Ta4Nb7Mo (I4/mmm)

This crystal was derived from TaMo2 (P4/mmm) by replacing 87.5% of the Mo by Nb in an ordered pattern.

r2SCAN: meta-GGA DFT, gave the structure
PBEsol: plane-wave DFT, relaxed for itself
SevenNet-0: machine-learned potential, relaxed for itself

Computing times, on virtual CPUs of a shared AMD EPYC server
Method | k-points | One run
r2SCAN | 7×7×7 | 1.9 min on 1 CPU
PBEsol | 7×7×7 | 67 s on 1 CPU
SevenNet-0 | n/a | under 1 s on 1 CPU
One run is the wall time to compute the 12-atom cell from scratch, at fixed geometry with those k-points, plus any analysis of its bands, orbitals and charges, which differs between methods.

The density of states is a broadened average over interpolated bands, and can be 20% or more from the value at the Fermi level itself.

The crystal is tetragonal (I4/mmm). Its primitive cell in extended XYZ format, in Å:
12
Lattice="-3.2892 3.2892 0 -3.2892 -3.2892 0 3.2892 0 9.871" pbc="T T T"
Mo 0 0 0
Nb -3.289 0 0
Nb -1.645 -1.645 4.936
Nb -1.645 1.645 4.936
Nb -1.645 -1.645 1.592
Nb -1.645 1.645 1.592
Nb -1.645 -1.645 8.279
Nb -1.645 1.645 8.279
Ta 0 0 3.293
Ta -3.289 0 3.283
Ta 0 0 6.588
Ta -3.289 0 6.578

Formation energy (eV/atom): r2SCAN gives −0.017, PBEsol gives −0.021, SevenNet-0 gives −0.064
Volume per atom (Å³): r2SCAN gives 17.80, PBEsol gives 17.34, SevenNet-0 gives 18.03
Bulk modulus (GPa): PBEsol gives 198, SevenNet-0 gives 194
Density of states within 0.4 eV of E_F (states/eV per atom): r2SCAN gives 1.25, PBEsol gives 1.26

It has no band gap in r2SCAN, and the states at the Fermi level are mainly Nb d and Ta d.

At 0 K, r2SCAN finds no imaginary vibration at the zone centre.